Relaxed structures: AgInS2

In AgInS2, one In atom in 8 was replaced by Se, W or Au. All runs used one cell of 32 atoms, in which the atoms and the lattice relaxed.

AgInS2 (I-42d), relaxed in SG4 (VASP):
{"group": "I-42d", "cell": {"a": 5.808, "c": 11.304}, "sites": [["Ag", "4a", 0, 0, 0], ["In", "4b", 0, 0, 0.5], ["S", "8d", 0.2448, 0.75, 0.625]]}

Se substituting for In in AgInS2 (I-42d), 1 in 8, spin-polarized, relaxed in r2SCAN (VASP):
32
Lattice="5.795 -5.9855 0.0075 -5.7675 -5.9577 -0.0857 -0.1055 5.8949 -11.318" pbc="T T T"
Ag -0.234 -0.105 -11.219
S -4.457 -1.859 -10.099
S -1.478 -4.595 -10.034
S 1.405 -1.552 -9.864
S -1.785 1.437 -9.811
Se -3.549 0.357 -8.871
In 2.871 -0.074 -8.512
Ag -0.358 -2.966 -8.405
Ag -0.042 2.732 -8.405
S -1.589 -1.244 -7.157
S 1.423 -4.299 -7.078
S 4.436 -1.418 -7.121
S 1.488 1.318 -7.009
Ag -2.714 -3.016 -5.875
In 0.068 -5.955 -5.727
In -0.047 -0.115 -5.666
Ag 3.055 -2.956 -5.633
S 1.442 -7.521 -4.394
S -1.379 -4.522 -4.309
S 4.433 -4.531 -4.214
S 1.41 -1.553 -4.236
In 0.038 -8.947 -2.935
Ag 2.871 -6.06 -2.885
Ag -2.899 -6.009 -2.863
In 0.022 -3.072 -2.86
S -1.434 -7.581 -1.476
S -4.29 -4.356 -1.491
S -1.396 -1.564 -1.473
S 1.385 -4.576 -1.435
Ag -5.609 -6.06 -0.099
In 2.899 -3.153 -0.056
In 2.868 -8.86 -0.046

Se substituting for In in AgInS2 (I-42d), 1 in 8, spin-polarized, relaxed in PBEsol (Quantum ESPRESSO) (doubtful):
32
Lattice="5.7375 -5.8712 0.0054 -5.7101 -5.8438 -0.052 -0.0696 5.8122 -11.2929" pbc="T T T"
Ag -0.151 -0.078 -11.2
S -1.398 -4.477 -9.951
S -4.405 -1.771 -10.012
S 1.401 -1.517 -9.838
S -1.669 1.398 -9.816
Se -3.501 0.347 -8.859
In 2.859 -0.048 -8.48
Ag -0.047 2.69 -8.404
Ag -0.222 -2.903 -8.341
S -1.561 -1.244 -7.204
S 4.386 -1.432 -7.094
S 1.422 -4.208 -7.021
S 1.487 1.359 -6.988
Ag -2.696 -2.887 -5.813
In 0.057 -5.835 -5.679
In -0.049 -0.108 -5.686
Ag 3.006 -2.891 -5.6
S 1.462 -7.361 -4.336
S -1.403 -4.403 -4.282
S 4.354 -4.449 -4.214
S 1.424 -1.5 -4.231
In 0.042 -8.785 -2.897
Ag -2.841 -5.884 -2.855
Ag 2.85 -5.917 -2.842
In 0.027 -2.985 -2.839
S -4.238 -4.323 -1.469
S -1.416 -7.393 -1.448
S 1.382 -4.485 -1.406
S -1.376 -1.478 -1.449
Ag -5.561 -5.912 -0.054
In 2.871 -8.714 -0.032
In 2.899 -3.074 -0.033

W substituting for In in AgInS2 (I-42d), 1 in 8, spin-polarized, relaxed in r2SCAN (VASP):
{"group": "I-4", "cell": {"a": 8.292, "c": 22.677}, "sites": [["Ag", "4e", 0, 0, 0.251], ["Ag", "4f", 0, 0.5, 0.0019], ["Ag", "8g", 0.2417, 0.256, 0.627], ["In", "2a", 0, 0, 0], ["In", "2b", 0, 0, 0.5], ["In", "2c", 0, 0.5, 0.25], ["In", "8g", 0.2481, 0.25, 0.3745], ["S", "8g", 0.001, 0.7577, 0.4358], ["S", "8g", 0.0028, 0.7454, 0.1878], ["S", "8g", 0.0071, 0.2462, 0.9379], ["S", "8g", 0.0078, 0.7294, 0.693], ["W", "2d", 0, 0.5, 0.75]]}

Au substituting for In in AgInS2 (I-42d), 1 in 8, relaxed in r2SCAN (VASP) (doubtful):
{"group": "I-4", "cell": {"a": 8.248, "c": 22.846}, "sites": [["Ag", "4e", 0, 0, 0.2568], ["Ag", "4f", 0, 0.5, 0.5015], ["Ag", "8g", 0.2455, 0.752, 0.3744], ["Au", "2d", 0, 0.5, 0.75], ["In", "2a", 0, 0, 0], ["In", "2b", 0, 0, 0.5], ["In", "2c", 0, 0.5, 0.25], ["In", "8g", 0.2457, 0.7491, 0.6265], ["S", "8g", 0.0009, 0.7421, 0.6882], ["S", "8g", 0.0036, 0.244, 0.9366], ["S", "8g", 0.0057, 0.748, 0.1884], ["S", "8g", 0.0069, 0.2467, 0.4378]]}

Au substituting for In in AgInS2 (I-42d), 1 in 8, relaxed in PBEsol (Quantum ESPRESSO):
{"group": "I-4", "cell": {"a": 8.13, "c": 22.793}, "sites": [["Ag", "4e", 0, 0, 0.2556], ["Ag", "4f", 0, 0.5, 0.5014], ["Ag", "8g", 0.2456, 0.751, 0.3746], ["Au", "2d", 0, 0.5, 0.75], ["In", "2a", 0, 0, 0], ["In", "2b", 0, 0, 0.5], ["In", "2c", 0, 0.5, 0.25], ["In", "8g", 0.2443, 0.7493, 0.6267], ["S", "8g", 0.0005, 0.2473, 0.9365], ["S", "8g", 0.003, 0.2566, 0.6887], ["S", "8g", 0.0031, 0.7511, 0.1883], ["S", "8g", 0.0039, 0.2497, 0.4378]]}

Au substituting for In in AgInS2 (I-42d), 1 in 8, relaxed in SG4 (VASP):
{"group": "I-4", "cell": {"a": 8.131, "c": 22.766}, "sites": [["Ag", "4e", 0, 0, 0.2563], ["Ag", "4f", 0, 0.5, 0.5017], ["Ag", "8g", 0.2444, 0.7505, 0.3745], ["Au", "2d", 0, 0.5, 0.75], ["In", "2a", 0, 0, 0], ["In", "2b", 0, 0, 0.5], ["In", "2c", 0, 0.5, 0.25], ["In", "8g", 0.2442, 0.749, 0.6268], ["S", "8g", 0, 0.753, 0.9364], ["S", "8g", 0.0032, 0.2572, 0.6887], ["S", "8g", 0.0034, 0.7514, 0.1885], ["S", "8g", 0.0046, 0.2499, 0.4379]]}
